Tetragonal Ti4Ag2LiCu from first principles

This crystal was derived from Ti2AgCu (P4mm; itself made from TiCu by substitution) by making a 1 + 1 superlattice of Cu and Li (001) planes.

The DFT code relaxed the cell in PBE, with the DFT code's soft PAW datasets, plane waves to 420 eV, Gaussian smearing of 0.1 eV. A copy was also relaxed with the machine-learned potential MACE-MPA-0 and r2SCAN+D3(BJ).

Computing times, on virtual CPUs of a shared Intel Xeon (Granite Rapids) server
Method | k-points | One run
PBE | 12×12×3 | 1.7 min on 1 CPU
r2SCAN+D3(BJ) | 12×12×3 | 2.5 min on 2 CPUs
MACE-MPA-0 | n/a | under 1 s on 1 CPU
One run is the wall time to compute the 8-atom cell from scratch, at fixed geometry with those k-points, plus any analysis of its bands, orbitals and charges, which differs between methods.

The cell's proportions changed by 42% as it relaxed. The density of states is a broadened average over interpolated bands, and can be 20% or more from the value at the Fermi level itself.

The crystal is tetragonal (P4mm). Its primitive cell in fractional coordinates:
a, b, c = 2.896, 2.896, 15.959 Å; α, β, γ = 90°, 90°, 90°
Ti 0 0 0.1818
Ti 0 0 0.7014
Ti 0.5 0.5 0.2993
Ti 0.5 0.5 0.8208
Li 0 0 0.4502
Cu 0 0 0.9317
Ag 0.5 0.5 0.0466
Ag 0.5 0.5 0.5682

At 0 K, PBE finds no imaginary vibration at the zone centre.

Property | Method and value
Formation energy (eV/atom) | PBE gives −0.049, MACE-MPA-0 gives −0.050, r2SCAN+D3(BJ) gives −0.027
Volume per atom (Å³) | PBE gives 16.73, MACE-MPA-0 gives 16.73, r2SCAN+D3(BJ) gives 15.96
Bulk modulus (GPa) | MACE-MPA-0 gives 74
Density of states within 0.4 eV of E_F (states/eV per atom) | PBE gives 0.61, r2SCAN+D3(BJ) gives 0.51

It has no band gap in PBE, and the states at the Fermi level are mainly Ti d.